Magnetic moments of Hf6Zr3Mo4Ni (P63/mmc)

The starting structure is that of Zr9Mo4Ni (P63/mmc), with the Zr on one of its sites replaced by Hf.

VASP relaxed the atoms and the lattice in PBE, with PBE PAW potentials (Ni_pv, Zr_sv, Mo_pv, Hf_pv), a 520 eV cutoff, Gaussian smearing of 0.1 eV and 4×4×3 k-points along the computed cell's own vectors. The spins are collinear and spin–orbit coupling is left out, so no moment has an orbital part. An atom's moment is the part within a sphere round it, so the atoms' moments needn't add up to the cell's.

Computing times, on virtual CPUs of a shared Intel Xeon server
Method | k-points | Work | Runs | Total CPU time
PBE (VASP) | 4×4×3 | 1 cell of 28 atoms, relaxed | 3 | 5 h
A total includes any relaxation, mostly from another method's geometry, and further runs for band edges, spin states, other properties or references, whose cells and meshes can differ.

The PBE formation energy is against the pure elements, each relaxed by the same method, and has no fitted corrections. In a test on known compounds, such values lay typically 0.05 eV per atom from measured enthalpies, and over 0.18 in one case of ten. It doesn't show whether the crystal is stable against other compounds.

Property | Method and value
Net spin moment of the 28-atom cell | PBE gives 0.00 μB
Formation energy | PBE gives −0.173 eV/atom
Volume | PBE gives 19.86 Å³ per atom

In PBE the state given has no atom with a moment of 0.1 μB or more, and no gap or one of under 0.1 eV. Its spins started with sizes of 1.5 μB on Ni. The crystal was first relaxed from a start with parallel spins, and one other pattern of signs was then tried at that geometry. That ended with much the same moments as the first. An order that wasn't tried may lie lower. The relaxation kept the symmetry of the atoms and their starting spins. Any distortions of under 0.02 Å were then averaged out.

The crystal is hexagonal (P63/mmc). Its 28-atom cell in extended XYZ format, in Å:
28
Lattice="8.7341 0 0 -4.3671 7.564 0 0 0 8.4156" pbc="T T T"
Ni 4.367 2.521 6.312
Ni 0 5.043 2.104
Zr 0 6.929 6.312
Zr -1.633 4.1 6.312
Zr 1.633 4.1 6.312
Zr 4.367 0.635 2.104
Zr 6 3.464 2.104
Zr 2.734 3.464 2.104
Mo 0 1.681 6.312
Mo 2.911 6.723 6.312
Mo -2.911 6.723 6.312
Mo 4.367 5.883 2.104
Mo 1.456 0.841 2.104
Mo 7.278 0.841 2.104
Mo 0 0 0
Mo 0 0 4.208
Hf 4.367 4.552 7.928
Hf 2.609 1.506 7.928
Hf 6.125 1.506 7.928
Hf 0 3.012 0.488
Hf 1.758 6.058 0.488
Hf -1.758 6.058 0.488
Hf 0 3.012 3.72
Hf 1.758 6.058 3.72
Hf -1.758 6.058 3.72
Hf 4.367 4.552 4.696
Hf 2.609 1.506 4.696
Hf 6.125 1.506 4.696

Spin moments in μB, in the same order of atoms:
PBE: 0.00 0.00 0.00 0.00 0.00 0.00 0.00 0.00 0.00 0.00 0.00 0.00 0.00 0.00 0.00 0.00 0.00 0.00 0.00 0.00 0.00 0.00 0.00 0.00 0.00 0.00 0.00 0.00